Relaxed structures from a DFT study of interstitial Ru in GeO2 (P3121)

They can include metastable forms and reference structures, such as a clean host or a free molecule. Learned potentials proposed many of the starting structures, and made any amorphous part.

A periodic cell (Ge24O48Ru, charge +2), relaxed in r2SCAN:
73
Lattice="-4.9875 -8.6387 0 -9.9751 0 0 0 0 -11.3487" pbc="T T T"
Ge -1.113 -1.722 -11.341
Ru -11.808 -4.509 -10.951
O -9.593 -4.551 -10.884
O -6.751 -0.358 -10.922
O -1.837 -0.188 -10.941
O -3.983 -4.735 -10.783
O -13.966 -7.483 -9.979
O -6.159 -2.968 -9.98
O -8.868 -7.13 -9.932
O -11.215 -2.782 -9.85
Ge -7.8 -8.463 -9.483
Ge -7.756 -0.032 -9.513
Ge -5.074 -4.211 -9.4
Ge -10.074 -4.041 -9.184
O -6.104 -5.573 -9.005
O -3.725 -1.243 -8.978
O -11.229 -5.398 -8.94
O -8.64 -1.451 -8.95
O -11.738 -8.162 -8.165
O -6.716 -8.171 -8.133
O -3.995 -3.846 -8.069
O -8.93 -3.931 -7.899
Ge -11.097 -6.63 -7.609
Ge -6.033 -6.644 -7.591
Ge -3.381 -2.264 -7.57
Ge -8.302 -2.317 -7.44
O -9.412 -6.872 -7.181
O -4.369 -6.916 -7.104
O -6.615 -2.57 -7.077
O -1.683 -2.531 -7.139
O -11.882 -5.965 -6.182
O -6.913 -6.005 -6.204
O -9.194 -1.644 -6.086
O -4.162 -1.632 -6.111
Ge -13.546 -6.257 -5.671
Ge -8.576 -6.319 -5.718
Ge -10.888 -1.916 -5.654
Ge -5.834 -1.906 -5.625
O -6.605 -0.371 -5.232
O -1.576 -0.363 -5.157
O -9.167 -4.773 -5.12
O -4.241 -4.719 -5.147
O -8.835 -7.49 -4.411
O -13.721 -7.366 -4.312
O -11.18 -3.002 -4.296
O -6.156 -2.931 -4.228
Ge -7.723 -0.101 -3.895
Ge -2.758 -0.124 -3.871
Ge -10.221 -4.38 -3.773
Ge -5.272 -4.383 -3.762
O -6.443 -5.64 -3.362
O -3.614 -1.586 -3.371
O -8.768 -1.422 -3.382
O -11.377 -5.63 -3.294
O -11.747 -8.391 -2.441
O -6.977 -8.286 -2.348
O -4.301 -4.093 -2.293
O -9.304 -3.977 -2.308
Ge -11.201 -6.799 -1.994
Ge -6.404 -6.68 -1.942
Ge -3.618 -2.526 -1.889
Ge -8.618 -2.401 -1.928
O -4.736 -6.994 -1.454
O -9.557 -6.863 -1.391
O -6.986 -2.696 -1.355
O -2.02 -2.904 -1.069
O -12.18 -6.279 -0.577
O -4.437 -1.666 -0.587
O -9.466 -1.555 -0.596
O -7.113 -5.867 -0.53
Ge -6.094 -1.918 -0.051
Ge -3.909 -6.451 -0.043
Ge -8.778 -6.1 -0.016

A periodic cell (Ge24O48Ru, charge +2, atomic moments summing to 1.9 μB), relaxed in r2SCAN:
73
Lattice="-4.9875 -8.6387 0 -9.9751 0 0 0 0 -11.3487" pbc="T T T"
Ru -11.809 -4.495 -11.2
O -9.696 -4.68 -10.88
O -6.742 -0.353 -10.884
O -1.761 -0.084 -10.874
O -3.925 -4.79 -10.802
O -6.131 -2.995 -10.026
O -11.26 -2.802 -9.971
O -13.901 -7.485 -9.918
O -8.853 -7.13 -9.888
Ge -7.764 -8.437 -9.426
Ge -5.053 -4.239 -9.449
Ge -7.701 -0.043 -9.438
Ge -10.259 -4.129 -9.192
O -6.059 -5.615 -9.042
O -3.698 -1.234 -9
O -8.653 -1.431 -8.94
O -11.332 -5.456 -8.741
O -11.662 -8.224 -8.09
O -6.709 -8.15 -8.053
O -4.007 -3.854 -8.101
O -9.007 -3.959 -8.008
Ge -5.989 -6.616 -7.576
Ge -3.414 -2.272 -7.595
Ge -11.065 -6.689 -7.475
Ge -8.371 -2.382 -7.479
O -1.715 -2.542 -7.166
O -9.361 -6.901 -7.107
O -4.328 -6.885 -7.078
O -6.686 -2.645 -7.093
O -6.862 -5.91 -6.212
O -4.223 -1.647 -6.156
O -9.234 -1.704 -6.102
O -11.834 -6.085 -6.014
Ge -8.517 -6.233 -5.704
Ge -10.929 -1.936 -5.668
Ge -5.891 -1.94 -5.67
Ge -13.535 -6.276 -5.606
O -6.653 -0.402 -5.265
O -1.593 -0.366 -5.186
O -9.161 -4.695 -5.129
O -4.189 -4.714 -5.107
O -13.772 -7.408 -4.274
O -8.749 -7.349 -4.349
O -11.246 -3.022 -4.311
O -6.177 -2.947 -4.252
Ge -7.754 -0.144 -3.913
Ge -2.739 -0.058 -3.885
Ge -10.238 -4.365 -3.777
Ge -5.241 -4.347 -3.743
O -8.797 -1.461 -3.392
O -3.729 -1.446 -3.436
O -11.345 -5.656 -3.283
O -6.383 -5.627 -3.335
O -11.74 -8.45 -2.475
O -6.931 -8.288 -2.352
O -9.364 -3.967 -2.28
O -4.268 -3.976 -2.298
Ge -11.151 -6.875 -2.038
Ge -6.381 -6.675 -1.923
Ge -8.63 -2.403 -1.916
Ge -3.641 -2.367 -1.948
O -9.528 -6.967 -1.389
O -4.724 -7.018 -1.418
O -6.987 -2.687 -1.371
O -2.014 -2.621 -1.206
O -12.148 -6.332 -0.632
O -4.459 -1.585 -0.601
O -9.422 -1.535 -0.569
O -7.136 -5.853 -0.542
Ge -6.101 -1.902 -0.064
Ge -3.857 -6.524 -0.018
Ge -8.783 -6.168 -0.012
Ge -1.096 -1.616 -0.014

A periodic cell (Ge24O48Ru, charge +4, atomic moments summing to 1.9 μB), relaxed in r2SCAN:
73
Lattice="-4.9875 -8.6387 0 -9.9751 0 0 0 0 -11.3487" pbc="T T T"
Ge -3.981 -6.431 -11.319
Ge -8.343 -6.171 -11.167
O -6.692 -0.534 -10.968
O -1.683 -0.415 -10.795
O -4.273 -4.842 -10.708
O -8.747 -4.539 -10.703
Ru -10.905 -7.311 -10.305
Ge -8.396 -0.668 -10.321
O -14.089 -7.726 -10.111
O -11.182 -3.144 -10.119
O -8.797 -7.437 -9.903
O -6.22 -3.011 -9.942
Ge -9.893 -4.109 -9.422
Ge -2.712 -0.17 -9.374
Ge -5.308 -4.39 -9.325
O -10.769 -5.689 -9.144
O -8.856 -1.796 -9.095
O -6.423 -5.708 -8.956
O -3.809 -1.468 -8.99
O -11.574 -7.928 -8.65
O -6.768 -8.331 -7.982
O -4.273 -4.038 -7.952
O -9.26 -3.988 -7.794
Ge -6.219 -6.728 -7.495
Ge -11.053 -6.6 -7.511
Ge -3.625 -2.459 -7.51
Ge -8.564 -2.4 -7.408
O -4.508 -6.884 -7.116
O -1.914 -2.606 -7.115
O -6.859 -2.502 -7.082
O -9.456 -6.939 -6.926
O -12.019 -5.837 -6.299
O -9.434 -1.541 -6.16
O -6.992 -5.967 -6.11
O -4.384 -1.644 -6.146
Ge -3.714 -6.125 -5.745
Ge -1.15 -1.837 -5.717
Ge -6.05 -1.858 -5.634
Ge -8.643 -6.168 -5.537
O -6.726 -0.259 -5.286
O -1.811 -0.266 -5.263
O -4.293 -4.56 -5.205
O -9.283 -4.601 -5.06
O -13.741 -7.165 -4.31
O -11.311 -2.834 -4.258
O -6.325 -2.883 -4.222
O -8.845 -7.222 -4.127
Ge -7.819 -8.637 -3.858
Ge -12.707 -8.511 -3.882
Ge -5.279 -4.238 -3.778
Ge -10.267 -4.115 -3.685
O -3.856 -1.336 -3.353
O -6.368 -5.559 -3.332
O -8.732 -1.183 -3.253
O -11.363 -5.372 -3.045
O -11.64 -8.188 -2.477
O -6.82 -8.307 -2.424
O -4.235 -3.952 -2.367
O -9.253 -3.792 -2.262
Ge -6.109 -6.754 -2.087
Ge -3.494 -2.401 -2.008
Ge -11.166 -6.631 -1.889
Ge -8.414 -2.295 -1.95
O -4.421 -6.955 -1.577
O -1.785 -2.574 -1.544
O -6.799 -2.687 -1.419
O -9.772 -6.855 -0.761
O -6.77 -6.182 -0.514
O -4.216 -1.746 -0.499
O -9.274 -1.564 -0.405
O -12.129 -6.47 -0.245
Ge -11.087 -1.954 -0.061
Ge -5.851 -2.122 -0.049

A periodic cell (Ge24O48Ru), relaxed in r2SCAN:
73
Lattice="-4.9875 -8.6387 0 -9.9751 0 0 0 0 -11.3487" pbc="T T T"
Ge -3.737 -6.312 -11.335
Ge -8.44 -5.829 -11.312
Ge -6.059 -1.85 -11.319
O -4.264 -4.708 -10.868
O -8.585 -4.099 -10.892
O -1.774 -0.355 -10.877
O -6.647 -0.257 -10.761
Ru -10.481 -6.578 -10.549
O -11.218 -3.047 -10.023
O -13.848 -7.386 -9.942
O -6.17 -2.863 -9.887
O -8.511 -7.063 -9.821
Ge -10.098 -4.42 -9.751
Ge -7.685 -8.574 -9.436
Ge -5.221 -4.272 -9.442
Ge -7.791 -0.045 -9.388
O -8.787 -1.443 -9.051
O -6.261 -5.601 -8.962
O -3.802 -1.225 -8.958
O -11.427 -5.787 -8.831
O -6.608 -8.282 -8.065
O -9.347 -4.067 -8.143
O -4.192 -3.918 -8.063
O -11.832 -8.397 -7.925
Ge -8.662 -2.534 -7.654
Ge -6.09 -6.676 -7.568
Ge -3.626 -2.326 -7.58
Ge -11.161 -6.818 -7.442
O -4.419 -6.882 -7.059
O -6.991 -2.757 -7.106
O -1.963 -2.585 -7.092
O -9.469 -7.073 -6.989
O -6.962 -6.02 -6.18
O -9.414 -1.747 -6.244
O -4.512 -1.693 -6.191
O -11.904 -6.114 -6.003
Ge -8.624 -6.274 -5.663
Ge -6.19 -1.984 -5.738
Ge -1.104 -1.911 -5.718
Ge -3.632 -6.27 -5.607
O -9.23 -4.688 -5.185
O -6.799 -0.414 -5.219
O -1.772 -0.349 -5.235
O -4.208 -4.676 -5.141
O -6.336 -3.008 -4.299
O -11.251 -2.934 -4.28
O -13.855 -7.38 -4.248
O -8.779 -7.28 -4.205
Ge -10.211 -4.258 -3.784
Ge -5.273 -4.304 -3.786
Ge -7.795 -0.073 -3.808
Ge -2.779 -0.036 -3.82
O -6.285 -5.685 -3.366
O -11.306 -5.558 -3.286
O -8.773 -1.434 -3.302
O -3.816 -1.369 -3.335
O -11.725 -8.28 -2.447
O -6.742 -8.336 -2.42
O -9.216 -3.982 -2.338
O -4.31 -3.943 -2.348
Ge -6.083 -6.771 -1.994
Ge -11.108 -6.71 -1.988
Ge -3.616 -2.386 -1.9
Ge -8.592 -2.404 -1.819
O -4.42 -6.994 -1.458
O -1.943 -2.63 -1.425
O -6.891 -2.502 -1.384
O -9.549 -6.968 -1.159
O -6.824 -6.021 -0.585
O -9.472 -1.54 -0.567
O -12.018 -6.085 -0.523
O -4.399 -1.63 -0.506
Ge -1.131 -1.917 -0.013

A periodic cell (Ge24O48Ru, charge +1, atomic moments summing to 1 μB), relaxed in r2SCAN:
73
Lattice="-4.9875 -8.6387 0 -9.9751 0 0 0 0 -11.3487" pbc="T T T"
Ge -3.758 -6.341 -11.308
Ge -6.044 -1.858 -11.327
O -4.261 -4.73 -10.852
O -8.564 -4.172 -10.922
O -1.753 -0.378 -10.869
O -6.65 -0.277 -10.749
Ru -10.488 -6.602 -10.442
O -11.187 -3.095 -10.062
O -8.57 -7.113 -9.963
O -13.859 -7.408 -9.914
O -6.188 -2.88 -9.903
Ge -10.013 -4.389 -9.74
Ge -7.705 -8.618 -9.459
Ge -5.237 -4.279 -9.441
Ge -7.82 -0.097 -9.398
O -8.811 -1.494 -9.054
O -6.297 -5.604 -8.978
O -3.839 -1.239 -8.97
O -11.357 -5.877 -8.818
O -6.697 -8.246 -8.071
O -9.298 -4.083 -8.133
O -4.204 -3.928 -8.065
O -11.876 -8.458 -7.918
Ge -6.132 -6.66 -7.566
Ge -8.646 -2.533 -7.618
Ge -3.642 -2.335 -7.577
Ge -11.207 -6.91 -7.38
O -6.977 -2.742 -7.083
O -1.963 -2.562 -7.123
O -9.502 -7.096 -6.969
O -4.466 -6.886 -7.049
O -7.003 -6.001 -6.185
O -9.42 -1.745 -6.231
O -4.504 -1.683 -6.186
O -11.955 -6.091 -6.022
Ge -6.18 -1.955 -5.718
Ge -1.121 -1.899 -5.73
Ge -8.653 -6.277 -5.649
Ge -3.684 -6.235 -5.61
O -1.778 -0.331 -5.252
O -9.271 -4.691 -5.193
O -4.233 -4.631 -5.162
O -6.771 -0.365 -5.222
O -6.345 -2.966 -4.272
O -11.268 -2.914 -4.286
O -13.844 -7.33 -4.227
O -8.785 -7.273 -4.183
Ge -5.275 -4.267 -3.784
Ge -10.219 -4.224 -3.785
Ge -7.768 -0.016 -3.811
Ge -2.777 -0.033 -3.83
O -6.255 -5.682 -3.39
O -8.759 -1.369 -3.31
O -3.813 -1.361 -3.334
O -11.317 -5.512 -3.24
O -6.73 -8.334 -2.431
O -11.687 -8.244 -2.44
O -9.198 -3.946 -2.357
O -4.307 -3.938 -2.342
Ge -6.008 -6.789 -2.051
Ge -11.132 -6.666 -1.961
Ge -8.566 -2.364 -1.858
Ge -3.609 -2.381 -1.904
O -4.357 -7.014 -1.468
O -1.932 -2.637 -1.437
O -6.877 -2.503 -1.393
O -9.569 -6.87 -1.086
O -6.74 -6.054 -0.615
O -9.441 -1.564 -0.556
O -4.383 -1.621 -0.502
O -11.997 -6.13 -0.432
Ge -8.361 -5.859 -0.054
Ge -11.084 -1.933 -0.036

A periodic cell (Ge24O48Ru, charge +3, atomic moments summing to 1 μB), relaxed in r2SCAN:
73
Lattice="-4.9875 -8.6387 0 -9.9751 0 0 0 0 -11.3487" pbc="T T T"
Ge -1.109 -1.717 -11.326
O -9.643 -4.589 -10.881
Ru -11.798 -4.52 -10.938
O -6.77 -0.363 -10.93
O -1.851 -0.207 -10.927
O -3.916 -4.749 -10.741
O -13.975 -7.501 -9.99
O -6.151 -2.98 -9.99
O -8.872 -7.13 -9.937
O -11.197 -2.845 -9.859
Ge -7.818 -8.469 -9.467
Ge -7.77 -0.053 -9.516
Ge -5.064 -4.198 -9.372
Ge -10.005 -4.038 -9.149
O -6.083 -5.576 -9.022
O -11.257 -5.351 -8.991
O -3.718 -1.265 -8.973
O -8.638 -1.479 -8.941
O -11.741 -8.145 -8.191
O -6.724 -8.17 -8.133
O -3.962 -3.849 -8.061
O -8.869 -3.946 -7.872
Ge -11.135 -6.613 -7.618
Ge -6.035 -6.643 -7.598
Ge -3.362 -2.262 -7.547
Ge -8.267 -2.309 -7.412
O -9.44 -6.811 -7.218
O -4.369 -6.912 -7.115
O -6.577 -2.549 -7.072
O -1.655 -2.525 -7.146
O -6.925 -5.995 -6.224
O -11.905 -5.922 -6.207
O -9.174 -1.642 -6.071
O -4.134 -1.618 -6.09
Ge -8.586 -6.315 -5.736
Ge -13.563 -6.245 -5.678
Ge -10.874 -1.91 -5.649
Ge -5.808 -1.888 -5.606
O -4.254 -4.705 -5.157
O -6.597 -0.357 -5.226
O -1.563 -0.356 -5.161
O -9.166 -4.768 -5.126
O -8.838 -7.496 -4.434
O -13.724 -7.353 -4.317
O -11.179 -2.995 -4.293
O -6.149 -2.911 -4.212
Ge -7.74 -0.098 -3.907
Ge -2.751 -0.119 -3.882
Ge -10.222 -4.378 -3.785
Ge -5.285 -4.382 -3.772
O -6.452 -5.643 -3.379
O -3.589 -1.595 -3.364
O -8.785 -1.416 -3.384
O -11.386 -5.622 -3.294
O -11.789 -8.383 -2.427
O -6.983 -8.284 -2.349
O -4.316 -4.109 -2.289
O -9.339 -3.974 -2.294
Ge -11.193 -6.807 -2.02
Ge -6.401 -6.678 -1.961
Ge -3.66 -2.536 -1.893
Ge -8.616 -2.406 -1.945
O -4.73 -6.986 -1.46
O -9.56 -6.879 -1.399
O -6.991 -2.704 -1.359
O -2.085 -2.973 -0.956
O -12.169 -6.228 -0.576
O -4.444 -1.663 -0.586
O -9.477 -1.582 -0.597
O -7.107 -5.863 -0.543
Ge -6.104 -1.921 -0.055
Ge -3.916 -6.465 -0.041
Ge -8.763 -6.129 -0.034

A periodic cell (Ge24O48Ru, charge +6, atomic moments summing to 1.9 μB), relaxed in r2SCAN:
73
Lattice="-4.9875 -8.6387 0 -9.9751 0 0 0 0 -11.3487" pbc="T T T"
O -9.819 -4.669 -11.271
Ru -11.54 -4.394 -10.868
O -6.705 -0.351 -10.858
O -1.882 -0.059 -10.937
O -3.671 -4.752 -10.753
O -13.78 -7.448 -9.912
O -8.851 -6.996 -9.853
O -5.957 -2.965 -9.936
O -11.594 -3.088 -9.714
Ge -7.773 -8.379 -9.449
Ge -4.904 -4.243 -9.437
Ge -7.737 -0.159 -9.437
O -11.427 -5.467 -9.141
O -5.907 -5.591 -9.012
O -8.68 -1.576 -9.043
O -3.817 -1.082 -8.945
O -3.672 -3.769 -8.17
O -11.654 -8.28 -8.11
O -6.638 -8.184 -8.134
Ge -11.549 -4.041 -7.882
Ge -10.877 -6.767 -7.828
O -9.762 -3.917 -7.822
Ge -5.91 -6.676 -7.593
Ge -8.652 -2.531 -7.558
Ge -3.66 -2.051 -7.504
O -9.327 -7.017 -7.093
O -4.227 -6.929 -7.144
O -6.979 -2.869 -7.087
O -1.952 -2.478 -6.961
O -11.828 -5.565 -6.701
O -6.803 -6.033 -6.215
O -9.314 -1.569 -6.219
O -4.533 -1.715 -6.076
Ge -13.426 -6.122 -5.797
Ge -8.447 -6.343 -5.672
Ge -6.229 -2.099 -5.668
Ge -10.87 -1.85 -5.514
O -4.2 -4.622 -5.28
O -6.756 -0.468 -5.285
O -9.066 -4.768 -5.192
O -1.655 -0.338 -5.104
O -13.443 -7.107 -4.353
O -11.149 -3.066 -4.296
O -8.731 -7.405 -4.247
O -6.317 -3.11 -4.221
Ge -5.276 -4.484 -3.871
Ge -7.74 -0.018 -3.917
Ge -10.063 -4.373 -3.803
Ge -2.788 -0.155 -3.774
O -6.274 -5.903 -3.444
O -11.176 -5.673 -3.365
O -8.844 -1.307 -3.414
O -3.573 -1.649 -3.335
O -11.793 -8.364 -2.419
O -4.342 -4.22 -2.352
O -9.167 -3.932 -2.349
O -6.767 -8.474 -2.211
Ge -11.04 -6.841 -2.082
Ge -8.574 -2.307 -1.969
Ge -6.233 -6.694 -1.89
Ge -3.713 -2.66 -1.905
O -9.446 -7.088 -1.392
O -4.598 -7.063 -1.348
O -6.999 -2.647 -1.296
O -2.03 -2.83 -1.054
Ge -1.292 -1.125 -0.809
O -9.579 -1.495 -0.714
O -11.973 -6.067 -0.635
O -7.069 -5.85 -0.576
O -4.412 -1.715 -0.608
Ge -8.711 -6.203 -0.073
Ge -13.633 -6.514 -0.011
Ge -6.061 -1.901 -0.013

A periodic cell (Ge24O48Ru, charge +5, atomic moments summing to 0.9 μB), relaxed in r2SCAN:
73
Lattice="-4.9875 -8.6387 0 -9.9751 0 0 0 0 -11.3487" pbc="T T T"
O -9.809 -4.688 -11.276
O -1.873 -0.049 -10.926
O -3.681 -4.763 -10.759
Ru -11.512 -4.394 -10.848
O -6.704 -0.355 -10.85
O -13.793 -7.465 -9.924
O -8.86 -7.018 -9.851
O -5.962 -2.98 -9.948
O -11.662 -3.067 -9.667
Ge -4.904 -4.261 -9.453
Ge -7.776 -8.39 -9.441
Ge -7.732 -0.148 -9.427
O -11.43 -5.489 -9.13
O -5.931 -5.592 -9.014
O -8.664 -1.568 -9.028
O -3.836 -1.076 -8.927
O -11.652 -8.266 -8.103
O -6.64 -8.186 -8.127
O -3.73 -3.785 -8.149
Ge -11.504 -4.003 -7.956
Ge -10.884 -6.741 -7.833
O -9.721 -3.92 -7.821
Ge -5.909 -6.673 -7.599
Ge -8.639 -2.536 -7.552
Ge -3.671 -2.078 -7.508
O -9.336 -7.018 -7.089
O -4.224 -6.912 -7.148
O -6.966 -2.868 -7.076
O -1.959 -2.482 -6.963
O -11.818 -5.537 -6.695
O -6.798 -6.045 -6.211
O -9.319 -1.57 -6.22
O -4.524 -1.712 -6.071
Ge -13.403 -6.096 -5.814
Ge -8.448 -6.344 -5.68
Ge -6.216 -2.099 -5.662
Ge -10.879 -1.861 -5.524
O -4.2 -4.616 -5.269
O -6.754 -0.47 -5.292
O -9.047 -4.767 -5.191
O -1.647 -0.345 -5.094
O -13.443 -7.102 -4.378
O -8.72 -7.405 -4.252
O -11.149 -3.074 -4.301
O -6.313 -3.109 -4.215
Ge -5.271 -4.482 -3.858
Ge -7.743 -0.011 -3.93
Ge -10.057 -4.38 -3.811
Ge -2.781 -0.153 -3.767
O -6.271 -5.896 -3.422
O -11.154 -5.696 -3.39
O -8.848 -1.297 -3.424
O -3.586 -1.637 -3.331
O -11.782 -8.375 -2.445
O -9.158 -3.923 -2.373
O -4.335 -4.205 -2.347
O -6.77 -8.472 -2.203
Ge -11.055 -6.842 -2.078
Ge -8.581 -2.303 -1.979
Ge -6.239 -6.694 -1.868
Ge -3.698 -2.647 -1.893
O -9.449 -7.101 -1.404
O -4.611 -7.069 -1.331
O -7.007 -2.641 -1.301
O -2.03 -2.801 -1.058
Ge -1.29 -1.129 -0.79
O -11.981 -6.114 -0.667
O -9.572 -1.483 -0.719
O -7.093 -5.853 -0.569
O -4.422 -1.705 -0.608
Ge -8.74 -6.213 -0.07
Ge -13.608 -6.514 -0.014
Ge -6.068 -1.906 -0.011

A periodic cell (Ge24O48Ru, charge +5, atomic moments summing to 2.8 μB), relaxed in r2SCAN:
73
Lattice="-4.9875 -8.6387 0 -9.9751 0 0 0 0 -11.3487" pbc="T T T"
O -9.722 -4.596 -11.142
Ru -11.546 -4.402 -10.889
O -6.711 -0.353 -10.858
O -1.867 -0.06 -10.924
O -3.723 -4.756 -10.758
O -13.79 -7.456 -9.928
O -8.866 -7.001 -9.858
O -5.982 -2.967 -9.935
O -11.553 -3.059 -9.673
Ge -7.79 -8.374 -9.456
Ge -4.929 -4.256 -9.448
Ge -7.736 -0.147 -9.432
O -11.445 -5.487 -9.155
O -5.958 -5.581 -9
O -8.665 -1.567 -9.027
O -3.837 -1.074 -8.945
O -3.722 -3.783 -8.17
O -11.654 -8.26 -8.111
O -6.654 -8.183 -8.137
Ge -11.495 -3.994 -7.983
Ge -10.877 -6.739 -7.845
O -9.717 -3.948 -7.794
Ge -5.923 -6.676 -7.597
Ge -8.64 -2.548 -7.559
Ge -3.668 -2.077 -7.527
O -4.233 -6.913 -7.161
O -9.339 -7.021 -7.084
O -6.968 -2.88 -7.078
O -1.957 -2.488 -6.977
O -11.821 -5.536 -6.72
O -6.801 -6.057 -6.197
O -9.32 -1.583 -6.225
O -4.521 -1.719 -6.087
Ge -13.402 -6.104 -5.831
Ge -8.454 -6.349 -5.672
Ge -6.21 -2.11 -5.667
Ge -10.881 -1.874 -5.533
O -4.199 -4.628 -5.275
O -6.746 -0.482 -5.291
O -9.048 -4.774 -5.173
O -1.648 -0.358 -5.098
O -13.432 -7.109 -4.393
O -11.155 -3.08 -4.302
O -8.722 -7.413 -4.245
O -6.304 -3.12 -4.219
Ge -5.27 -4.501 -3.863
Ge -7.734 -0.015 -3.931
Ge -10.065 -4.383 -3.8
Ge -2.776 -0.159 -3.767
O -6.275 -5.908 -3.419
O -11.161 -5.696 -3.365
O -8.836 -1.304 -3.424
O -3.592 -1.638 -3.332
O -11.78 -8.372 -2.44
O -4.331 -4.216 -2.353
O -9.184 -3.923 -2.35
O -6.768 -8.481 -2.201
Ge -11.022 -6.856 -2.068
Ge -8.581 -2.307 -1.975
Ge -6.253 -6.696 -1.858
Ge -3.716 -2.65 -1.901
O -9.427 -7.083 -1.38
O -4.608 -7.06 -1.344
O -7.002 -2.642 -1.306
O -2.036 -2.819 -1.065
Ge -1.29 -1.135 -0.789
O -9.573 -1.477 -0.724
O -11.958 -6.101 -0.642
O -7.086 -5.847 -0.556
O -4.426 -1.714 -0.605
Ge -8.755 -6.131 -0.055
Ge -13.627 -6.5 -0.017
Ge -6.074 -1.908 -0.008

A periodic cell (Ge24O48Ru, charge +5, atomic moments summing to 2.8 μB), relaxed in r2SCAN:
73
Lattice="-4.9875 -8.6387 0 -9.9751 0 0 0 0 -11.3487" pbc="T T T"
Ge -8.7 -6.18 -11.34
O -9.301 -4.569 -10.959
O -4.363 -4.595 -10.988
O -2.164 -0.403 -10.964
O -6.408 -0.264 -10.65
O -4.128 -7.146 -9.966
O -6.094 -2.774 -9.971
O -8.929 -7.144 -9.851
O -11.368 -2.849 -9.931
Ge -7.92 -8.522 -9.488
Ge -5.197 -4.283 -9.481
Ge -10.237 -4.13 -9.53
Ru -6.208 -1.219 -9.005
O -6.321 -5.487 -8.869
O -11.231 -5.444 -8.895
O -8.302 -1.111 -8.881
O -4.109 -1.161 -8.797
Ge -13.391 -7.942 -8.64
O -6.68 -8.275 -8.236
O -9.062 -3.843 -8.207
O -11.664 -8.008 -8.122
O -4.101 -3.936 -8.137
Ge -6.146 -6.711 -7.626
Ge -10.796 -6.485 -7.571
Ge -3.466 -2.421 -7.553
Ge -8.4 -2.409 -7.502
O -6.606 -2.23 -7.393
O -4.316 -7.145 -7.234
O -1.752 -2.537 -7.23
O -9.186 -6.945 -7.114
O -11.767 -6.071 -6.156
O -9.249 -1.709 -6.157
O -4.146 -1.611 -6.155
O -6.739 -6.187 -6.072
Ge -10.945 -2.038 -5.704
Ge -13.386 -6.444 -5.649
Ge -8.439 -6.382 -5.589
O -4.269 -4.984 -5.272
O -9.148 -4.838 -5.158
O -1.558 -0.477 -5.152
Ge -5.252 -1.793 -4.843
O -6.396 -0.47 -4.818
O -11.291 -3.198 -4.424
O -6.137 -3.212 -4.354
O -13.667 -7.563 -4.339
O -8.775 -7.55 -4.32
Ge -5.293 -4.691 -3.849
Ge -10.281 -4.519 -3.835
Ge -2.666 -0.167 -3.833
Ge -7.74 -0.256 -3.698
O -3.87 -1.564 -3.536
O -11.336 -5.883 -3.364
O -6.417 -5.931 -3.345
O -8.88 -1.508 -3.33
O -4.266 -4.241 -2.467
O -6.868 -8.511 -2.297
O -9.409 -4.12 -2.346
O -11.79 -8.456 -2.102
Ge -3.737 -2.646 -2.003
Ge -6.264 -6.901 -1.856
Ge -8.874 -2.524 -1.863
Ge -11.16 -6.701 -1.821
O -2.093 -2.747 -1.453
O -4.554 -7.057 -1.431
O -7.169 -2.569 -1.354
O -9.525 -7.026 -1.313
O -4.593 -1.592 -0.887
Ge -6.283 -1.17 -0.837
O -9.663 -1.649 -0.557
O -12.053 -6.058 -0.458
O -7.01 -6.108 -0.47
Ge -3.789 -6.198 -0.111
Ge -1.359 -1.899 -0.078

A periodic cell (Ge24O48Ru, charge +5, atomic moments summing to 1 μB), relaxed in r2SCAN:
73
Lattice="-4.9875 -8.6387 0 -9.9751 0 0 0 0 -11.3487" pbc="T T T"
Ge -8.693 -6.187 -11.332
O -9.294 -4.573 -10.961
O -4.336 -4.583 -11.001
O -2.157 -0.391 -10.958
O -6.411 -0.302 -10.634
O -4.134 -7.136 -9.981
O -6.127 -2.802 -9.953
O -11.358 -2.843 -9.928
O -8.929 -7.151 -9.843
Ge -7.918 -8.532 -9.473
Ge -5.172 -4.281 -9.49
Ge -10.226 -4.123 -9.532
Ru -6.228 -1.233 -8.981
O -6.31 -5.476 -8.877
O -11.222 -5.431 -8.888
O -8.32 -1.103 -8.882
O -4.09 -1.185 -8.808
Ge -13.385 -7.93 -8.661
O -6.671 -8.262 -8.232
O -11.651 -8.005 -8.158
O -9.044 -3.835 -8.21
O -4.095 -3.945 -8.126
Ge -6.136 -6.696 -7.627
Ge -10.785 -6.491 -7.579
Ge -3.454 -2.422 -7.56
Ge -8.429 -2.386 -7.494
O -6.629 -2.162 -7.35
O -4.307 -7.136 -7.244
O -1.738 -2.529 -7.235
O -9.174 -6.945 -7.116
O -11.759 -6.088 -6.161
O -6.735 -6.172 -6.072
O -9.264 -1.698 -6.138
O -4.126 -1.628 -6.145
Ge -13.385 -6.442 -5.66
Ge -10.966 -2.026 -5.695
Ge -8.432 -6.375 -5.587
O -4.256 -4.978 -5.27
O -9.15 -4.831 -5.165
O -1.575 -0.469 -5.133
Ge -5.261 -1.803 -4.859
O -6.412 -0.485 -4.835
O -11.306 -3.196 -4.424
O -6.141 -3.223 -4.361
O -13.669 -7.56 -4.348
O -8.782 -7.541 -4.317
Ge -5.29 -4.7 -3.854
Ge -10.289 -4.516 -3.846
Ge -2.688 -0.169 -3.815
Ge -7.747 -0.255 -3.707
O -3.895 -1.558 -3.519
O -11.335 -5.887 -3.373
O -6.422 -5.934 -3.347
O -8.889 -1.505 -3.329
O -4.264 -4.244 -2.47
O -6.877 -8.509 -2.286
O -9.423 -4.127 -2.35
O -11.785 -8.469 -2.108
Ge -3.739 -2.65 -1.994
Ge -6.265 -6.9 -1.853
Ge -8.885 -2.531 -1.867
Ge -11.15 -6.713 -1.836
O -4.552 -7.054 -1.439
O -2.094 -2.744 -1.444
O -7.176 -2.576 -1.369
O -9.518 -7.033 -1.309
O -4.601 -1.618 -0.857
Ge -6.288 -1.183 -0.84
O -9.662 -1.65 -0.559
O -12.039 -6.082 -0.464
O -7.004 -6.104 -0.466
Ge -3.779 -6.193 -0.125
Ge -1.36 -1.887 -0.075
